Relaxed structures: UNi2Ge2

Biaxial strain was applied to UNi2Ge2 in the (100) plane. Positive strain is tensile. The atoms and the rest of the lattice relaxed, so that the only stress is the imposed one.

UNi2Ge2 (I4/mmm), +1% biaxial strain in the (100) plane, spin-polarized, relaxed in PBEsol:
{"group": "Immm", "cell": {"a": 3.958, "b": 4.046, "c": 9.687}, "sites": [["Ge", "4i", 0, 0, 0.3736], ["Ni", "4j", 0, 0.5, 0.2537], ["U", "2a", 0, 0, 0]]}

UNi2Ge2 (I4/mmm), +2% biaxial strain in the (100) plane, spin-polarized, relaxed in PBEsol:
{"group": "Immm", "cell": {"a": 3.909, "b": 4.086, "c": 9.783}, "sites": [["Ge", "4i", 0, 0, 0.374], ["Ni", "4j", 0, 0.5, 0.2573], ["U", "2a", 0, 0, 0]]}

UNi2Ge2 (I4/mmm), +3% biaxial strain in the (100) plane, spin-polarized, relaxed in PBEsol:
{"group": "Immm", "cell": {"a": 3.864, "b": 4.126, "c": 9.879}, "sites": [["Ge", "4i", 0, 0, 0.3744], ["Ni", "4j", 0, 0.5, 0.2602], ["U", "2a", 0, 0, 0]]}

UNi2Ge2 (I4/mmm), +3% biaxial strain in the (100) plane, other dimensions held, spin-polarized, relaxed in PBEsol:
{"group": "Immm", "cell": {"a": 4.006, "b": 4.126, "c": 9.879}, "sites": [["Ge", "4i", 0, 0, 0.3724], ["Ni", "4j", 0, 0.5, 0.2549], ["U", "2a", 0, 0, 0]]}
